Orthorhombic Ag4Zn2Ga from first principles

Ag4Zn2Ga was built from Ag4Zn2Al (Cmmm) by replacing Al by Ga.

We optimised the atoms and lattice with plane-wave r2SCAN in our DFT code, keeping the symmetry. For comparison we relaxed it with the hybrid HSE06 (our DFT code) and PBEsol (our DFT code).

Computing times, on virtual CPUs of a shared Intel Xeon server
Method | k-points | One run
r2SCAN (our DFT code) | 7×7×9 | 2.3 min on 1 CPU
r2SCAN (VASP) | 7×7×9 | not given
PBEsol (our DFT code) | 7×7×9 | 81 s on 1 CPU
OFR2 (VASP) | 7×7×9 | not given
r2SCAN+SOC (our DFT code) | 7×7×9 | 2.8 min on 2 CPUs
HSE03 (our DFT code) | 6×6×7 | 84 s on 6 CPUs
HSE06 (our DFT code) | 6×6×7 | 90 s on 6 CPUs
One run is the wall time to compute the 7-atom cell from scratch, at fixed geometry with those k-points, plus any analysis of its bands, orbitals and charges, which differs between methods.

A machine-learned potential finds that this structure, once disturbed, distorts and gains at least 27 meV per atom. HSE06 tends to make a metal's bands too wide and its moments too large, so a GGA is often nearer to measurement. The density of states is a broadened average over interpolated bands, and can be 20% or more from the value at the Fermi level itself.

The crystal is orthorhombic (Cmmm). Its primitive cell in JSON:
{"lattice_angstrom": [[3.5842, -4.0691, 0.0], [3.5842, 4.0691, 0.0], [0.0, 0.0, 4.0825]], "species": ["Ga", "Zn", "Zn", "Ag", "Ag", "Ag", "Ag"], "fractional": [[0.0, 0.0, 0.0], [0.7813, 0.2187, 0.5], [0.2187, 0.7813, 0.5], [0.0, 0.5, 0.0], [0.5, 0.0, 0.0], [0.3009, 0.3009, 0.5], [0.6991, 0.6991, 0.5]]}

Property | Method and value
Formation energy (eV/atom) | r2SCAN gives 0.034, HSE06 gives 0.006, PBEsol gives 0.012
Volume per atom (Å³) | r2SCAN gives 17.01, HSE06 gives 17.63, PBEsol gives 16.56
Bulk modulus (GPa) | PBEsol gives 100
Density of states at E_F (states/eV per atom) | r2SCAN gives 0.30, HSE06 gives 0.22, PBEsol gives 0.32

It has no band gap in r2SCAN. It has none in HSE03 or HSE06 either.

At 0 K, PBEsol finds no imaginary vibration at the zone centre, though the machine-learned potential PET-OMat-S finds it unstable, with imaginary vibration in a supercell of 56 atoms (down to 29i cm⁻¹). In r2SCAN it is unstable against its elements.